Relaxed structures: WSTe

In WSTe, every W atom was replaced by Ti, Nb, Sn or Re. Each began in the structure of WSTe, and the atoms and the lattice relaxed within its symmetry.

WSTe (P-3m1), relaxed in PBE+D3(BJ) (VASP):
{"group": "P-3m1", "cell": {"a": 3.321, "c": 12.978}, "sites": [["S", "2d", "1/3", "2/3", 0.3883], ["Te", "2d", "1/3", "2/3", 0.1256], ["W", "2d", "1/3", "2/3", 0.7263]]}

WSTe (P-3m1), relaxed in optB88-vdW (SIESTA):
{"group": "P-3m1", "cell": {"a": 3.402, "c": 13.43}, "sites": [["S", "2d", "1/3", "2/3", 0.388], ["Te", "2d", "1/3", "2/3", 0.1331], ["W", "2d", "1/3", "2/3", 0.7229]]}

TiSTe (P-3m1), relaxed in PBE+D3(BJ) (VASP):
{"group": "P-3m1", "cell": {"a": 3.481, "c": 12.711}, "sites": [["S", "2d", "1/3", "2/3", 0.388], ["Te", "2d", "1/3", "2/3", 0.1309], ["Ti", "2d", "1/3", "2/3", 0.7144]]}

TiSTe (P-3m1), relaxed in optB88-vdW (SIESTA):
{"group": "P-3m1", "cell": {"a": 3.581, "c": 13.223}, "sites": [["S", "2d", "1/3", "2/3", 0.3836], ["Te", "2d", "1/3", "2/3", 0.1363], ["Ti", "2d", "1/3", "2/3", 0.7142]]}

NbSTe (P-3m1), relaxed in PBE+D3(BJ) (VASP):
{"group": "P-3m1", "cell": {"a": 3.496, "c": 12.354}, "sites": [["Nb", "2d", "1/3", "2/3", 0.7113], ["S", "2d", "1/3", "2/3", 0.3989], ["Te", "2d", "1/3", "2/3", 0.1293]]}

NbSTe (P-3m1), relaxed in optB88-vdW (SIESTA):
{"group": "P-3m1", "cell": {"a": 3.579, "c": 12.932}, "sites": [["Nb", "2d", "1/3", "2/3", 0.7099], ["S", "2d", "1/3", "2/3", 0.3958], ["Te", "2d", "1/3", "2/3", 0.1365]]}

SnSTe (P-3m1), unstable to distortion according to a learned potential, relaxed in PBE+D3(BJ) (VASP):
{"group": "P-3m1", "cell": {"a": 3.846, "c": 12.525}, "sites": [["S", "2d", "1/3", "2/3", 0.39], ["Sn", "2d", "1/3", "2/3", 0.7233], ["Te", "2d", "1/3", "2/3", 0.0834]]}

SnSTe (P-3m1), unstable to distortion according to a learned potential, relaxed in optB88-vdW (SIESTA):
{"group": "P-3m1", "cell": {"a": 3.987, "c": 12.889}, "sites": [["S", "2d", "1/3", "2/3", 0.3927], ["Sn", "2d", "1/3", "2/3", 0.7169], ["Te", "2d", "1/3", "2/3", 0.0825]]}

ReSTe (P-3m1), relaxed in PBE+D3(BJ) (VASP):
{"group": "P-3m1", "cell": {"a": 3.221, "c": 13.33}, "sites": [["Re", "2d", "1/3", "2/3", 0.7184], ["S", "2d", "1/3", "2/3", 0.39], ["Te", "2d", "1/3", "2/3", 0.1247]]}

ReSTe (P-3m1), relaxed in optB88-vdW (SIESTA):
{"group": "P-3m1", "cell": {"a": 3.341, "c": 13.507}, "sites": [["Re", "2d", "1/3", "2/3", 0.7164], ["S", "2d", "1/3", "2/3", 0.3885], ["Te", "2d", "1/3", "2/3", 0.1304]]}

ReSTe (P-3m1), held on the lattice of WSTe, relaxed in PBE+D3(BJ) (VASP):
{"group": "P-3m1", "cell": {"a": 3.321, "c": 12.979}, "sites": [["Re", "2d", "1/3", "2/3", 0.7201], ["S", "2d", "1/3", "2/3", 0.3871], ["Te", "2d", "1/3", "2/3", 0.1254]]}

ReSTe (P-3m1), held on the lattice of WSTe, relaxed in optB88-vdW (SIESTA):
{"group": "P-3m1", "cell": {"a": 3.402, "c": 13.43}, "sites": [["Re", "2d", "1/3", "2/3", 0.7178], ["S", "2d", "1/3", "2/3", 0.3856], ["Te", "2d", "1/3", "2/3", 0.132]]}
